Monoclinic SrCa3Sb8 from first principles

This crystal was modelled from SrSb2 (P21/m) by replacing 75% of the Sr by Ca in an ordered pattern.

How was it computed?
Structure relaxed by PBEsol in a DFT program. Relaxed separately: the machine-learned potential PET-OMat-S and r2SCAN.

Computing times, on virtual CPUs of a shared AMD EPYC server
Method | k-points | One run
PBEsol | 5×5×4 | 82 s on 1 CPU
r2SCAN | 5×5×4 | 1.9 min on 1 CPU
HSE06 | 5×5×4 | 80 s on 8 CPUs
PET-OMat-S | n/a | under 1 s on 1 CPU
One run is the wall time to compute the 12-atom cell from scratch, at fixed geometry with those k-points, plus any analysis of its bands, orbitals and charges, which differs between methods.

The density of states is a broadened average over interpolated bands, and can be 20% or more from the value at the Fermi level itself.

Where are the atoms?
{"space_group": "Cm (No. 8)", "abc_angstrom": [9.311, 8.563, 8.805], "angles": [90, 106.54, 90], "sites": [["Ca", "4b", 0.4334, 0.251, 0.2044], ["Ca", "2a", 0.815, 0, 0.7932], ["Sr", "2a", 0.3169, 0, 0.7934], ["Sb", "4b", 0.0902, 0.2489, 0.8843], ["Sb", "2a", 0.6625, 0, 0.127], ["Sb", "2a", 0.1635, 0, 0.1301], ["Sb", "4b", 0.259, 0.2499, 0.4781], ["Sb", "2a", 0.9827, 0, 0.5128], ["Sb", "2a", 0.4942, 0, 0.5098]]}

What is known of its stability?
At 0 K, PBEsol finds no imaginary vibration at the zone centre. Its PBEsol energy of mixing from SrSb2 and CaSb2 in the P21/m structure is +7 meV/atom.

What does the calculation predict?
Property | PBEsol | PET-OMat-S | r2SCAN
Formation energy (eV/atom) | −0.662 | −0.612 | −0.737
Volume per atom (Å³) | 28.04 | 30.03 | 30.30
Bulk modulus (GPa) | 36 | 31 | 35
Density of states within 0.4 eV of E_F (states/eV per atom) | 0.32 | n/a | 0.27
Shear modulus (GPa) | 22 | 18 | 21
Debye temperature from elasticity (K) | 211 | 192 | 208

It has no band gap in PBEsol, and the states at the Fermi level are mainly Sb p.